Ce2OSF2 (P4mm)

This crystal was built from La2OSF2 (P4mm; itself made from LaSF by substitution) by replacing La by Ce.

We optimised the atoms and lattice with plane-wave LDA in VASP, keeping the symmetry. We then ran all-electron PBEsol (FLEUR) on the result. For comparison we relaxed it with the machine-learned potential SevenNet-l3i5.

Computing times, on virtual CPUs of a shared server
Method | k-points | One run
LDA (VASP) | 9×9×6 | not given
PBEsol (FLEUR) | 9×9×6 | 16 min on 8 CPUs
SevenNet-l3i5 | n/a | under 1 s on 1 CPU
One run is the wall time to compute the 6-atom cell from scratch, at fixed geometry with those k-points, plus any analysis of its bands, orbitals and charges, which differs between methods.

A machine-learned potential finds that this structure, once disturbed, distorts and gains at least 85 meV per atom. The density of states is a broadened average over interpolated bands, and can be 20% or more from the value at the Fermi level itself. LDA often misses the gap of magnetic compounds like this one. The formation energy's elemental references include the S8 molecule. Bulk Ce2OSF2 was computed with parallel spins. At its relaxed geometry under LDA, one antiparallel start ends about 25 meV per magnetic atom higher, and no other order was tried.

The crystal is tetragonal (P4mm). Its primitive cell in fractional coordinates:
a, b, c = 3.778, 3.778, 6.334 Å; α, β, γ = 90°, 90°, 90°
O 0 0 0.3671
F 0.5 0 0.0116
F 0 0.5 0.0116
S 0.5 0.5 0.6544
Ce 0 0 0.7174
Ce 0.5 0.5 0.238

Method | Formation energy (eV/atom) | Spin moment per atom (μB) | Volume per atom (Å³) | Density of states at E_F (states/eV per atom)
LDA | −3.328 | 0.25 | 15.07 | 2.08
SevenNet-l3i5 | −3.167 | n/a | 16.38 | n/a
PBEsol | n/a | 0.26 | n/a | 1.90

It has no band gap in LDA, and the states at the Fermi level are mainly Ce f. Local-orbital PBEsol in the program CP2K has no result, as it didn't converge within the allowed steps.

At 0 K, SevenNet-l3i5 finds it unstable, with imaginary vibration at the zone centre (down to 72i cm⁻¹).